Relaxed structures: Al2SiO5

One point defect at a time was put into Al2SiO5: O vacancy (next to 1 Al and 1 Si); Al vacancy (4-fold site); He interstitial. The perfect cell has 32 atoms. Its lattice was held, and the atoms relaxed.

A neutral O vacancy (next to 1 Al and 1 Si) in Al2SiO5 (Pnma), 32-atom cell, relaxed in r2SCAN (VASP):
31
Lattice="0 5.7658 0 0 0 7.4934 7.6657 0 0" pbc="T T T"
Al 0.002 2.897 -0.001
Al 0.002 5.752 -0.001
O 1.772 2.996 0.864
O 1.772 5.653 0.864
Si 2.802 4.324 0.964
Al 2.611 1.441 1.087
O 7.205 1.441 1.083
O 6.988 4.324 1.065
O 3.246 4.324 2.593
Si 6.465 4.324 2.612
O 3.326 1.441 2.678
Al 6.487 1.441 2.674
O 5.557 2.966 2.821
O 5.557 5.683 2.821
O 0.036 4.324 3.581
Al 3.841 2.891 3.74
Al 3.841 5.757 3.74
O 0.003 1.441 3.894
O 2.131 0.081 4.681
O 2.131 2.802 4.681
O 4.545 1.441 4.797
Al 1.196 4.324 4.822
Si 1.225 1.441 4.887
O 4.278 4.324 4.884
O 0.639 1.441 6.416
Si 5.033 1.441 6.36
O 0.485 4.324 6.407
Al 4.795 4.324 6.594
O 5.865 0.048 6.651
O 5.865 2.835 6.651
O 3.765 1.441 7.309

A neutral O vacancy (next to 1 Al and 1 Si) in Al2SiO5 (Pnma), 32-atom cell, relaxed in PBEsol (VASP):
31
Lattice="0 5.7877 0 0 0 7.5138 7.6883 0 0" pbc="T T T"
O 1.772 3.009 0.869
O 1.772 5.672 0.869
Si 2.812 4.341 0.965
Al 2.611 1.447 1.09
O 7.23 1.447 1.085
O 7 4.341 1.059
O 3.253 4.341 2.604
Si 6.483 4.341 2.618
O 3.334 1.447 2.688
Al 6.504 1.447 2.683
O 5.568 2.977 2.824
O 5.568 5.705 2.824
O 0.043 4.341 3.585
Al 3.853 2.903 3.75
Al 3.853 5.779 3.75
O 0.002 1.447 3.907
O 2.146 0.081 4.7
O 2.146 2.813 4.7
O 4.568 1.447 4.802
Al 1.204 4.341 4.835
Si 1.233 1.447 4.902
O 4.291 4.341 4.898
O 0.645 1.447 6.441
Si 5.049 1.447 6.377
O 0.486 4.341 6.426
Al 4.806 4.341 6.618
O 5.886 0.047 6.669
O 5.886 2.847 6.669
O 3.768 1.447 7.323
Al 0.002 2.908 7.512
Al 0.002 5.774 7.512

A neutral He interstitial in Al2SiO5 (Pnma), 32-atom cell, relaxed in r2SCAN (VASP):
33
Lattice="0 5.7658 0 0 0 7.4934 7.6657 0 0" pbc="T T T"
O 3.776 4.32 0.174
O 7.156 1.427 1.045
O 1.661 2.96 0.959
O 6.953 4.333 1.001
O 1.659 5.678 0.954
Al 2.594 1.434 1.092
Si 2.56 4.322 1.176
Si 6.487 4.334 2.561
O 3.343 1.44 2.672
Al 6.51 1.436 2.653
O 3.142 4.326 2.709
O 5.581 2.971 2.787
O 5.57 5.681 2.815
O 0.134 4.366 3.448
Al 3.863 2.886 3.742
Al 3.869 -0.001 3.752
O 0.093 1.405 3.817
O 2.181 0.081 4.719
O 2.159 2.805 4.697
O 4.564 1.456 4.797
He 6.613 3.102 4.804
Al 1.223 4.333 4.78
O 4.378 4.317 4.823
Si 1.263 1.437 4.878
O 0.646 1.447 6.396
Si 4.995 1.43 6.381
O 0.473 4.316 6.367
Al 4.977 4.319 6.467
O 5.91 0.078 6.58
O 5.857 2.781 6.715
O 3.701 1.396 7.282
Al 7.634 2.878 7.476
Al 7.643 5.763 7.457

A neutral He interstitial in Al2SiO5 (Pnma), 32-atom cell, relaxed in PBEsol (VASP):
33
Lattice="0 5.7877 0 0 0 7.5138 7.6883 0 0" pbc="T T T"
O 3.793 4.333 0.184
O 7.176 1.432 1.047
O 1.658 2.97 0.967
O 6.963 4.349 0.993
O 1.656 5.699 0.962
Al 2.598 1.439 1.093
Si 2.564 4.337 1.183
Si 6.504 4.35 2.565
O 3.352 1.446 2.68
Al 6.526 1.442 2.663
O 3.143 4.342 2.727
O 5.591 2.983 2.791
O 5.58 5.702 2.819
O 0.143 4.386 3.446
Al 3.88 -0.001 3.763
O 0.092 1.414 3.831
Al 3.875 2.897 3.753
O 2.194 0.081 4.738
O 2.173 2.816 4.716
O 4.586 1.461 4.8
He 6.633 3.129 4.814
Al 1.23 4.35 4.789
O 4.391 4.334 4.836
Si 1.27 1.443 4.894
Si 5.009 1.433 6.396
O 0.655 1.451 6.423
O 0.475 4.331 6.385
Al 4.994 4.334 6.488
O 5.933 0.076 6.594
O 5.878 2.789 6.731
O 3.702 1.397 7.292
Al 7.657 2.888 7.496
Al 7.666 5.784 7.476
